Relaxed structures: Ir2Rh3Al5

In Ir2Rh3Al5, every Ir atom was replaced by Cu, Ru or Pt. Each began in the structure of Ir2Rh3Al5, and the atoms and the lattice relaxed within its symmetry.

Ir2Rh3Al5 (P4/mmm), relaxed in PBEsol:
{"group": "P4/mmm", "cell": {"a": 2.98, "c": 14.887}, "sites": [["Al", "1b", 0, 0, 0.5], ["Al", "2g", 0, 0, 0.0989], ["Al", "2g", 0, 0, 0.3016], ["Ir", "2h", 0.5, 0.5, 0.2002], ["Rh", "1c", 0.5, 0.5, 0], ["Rh", "2h", 0.5, 0.5, 0.4005]]}

Cu2Rh3Al5 (P4/mmm), relaxed in PBEsol:
{"group": "P4/mmm", "cell": {"a": 2.953, "c": 14.952}, "sites": [["Al", "1b", 0, 0, 0.5], ["Al", "2g", 0, 0, 0.1], ["Al", "2g", 0, 0, 0.2984], ["Cu", "2h", 0.5, 0.5, 0.1991], ["Rh", "1c", 0.5, 0.5, 0], ["Rh", "2h", 0.5, 0.5, 0.3983]]}

Ru2Rh3Al5 (P4/mmm), relaxed in PBEsol:
{"group": "P4/mmm", "cell": {"a": 2.969, "c": 14.886}, "sites": [["Al", "1b", 0, 0, 0.5], ["Al", "2g", 0, 0, 0.1023], ["Al", "2g", 0, 0, 0.2966], ["Rh", "1c", 0.5, 0.5, 0], ["Rh", "2h", 0.5, 0.5, 0.4008], ["Ru", "2h", 0.5, 0.5, 0.2001]]}
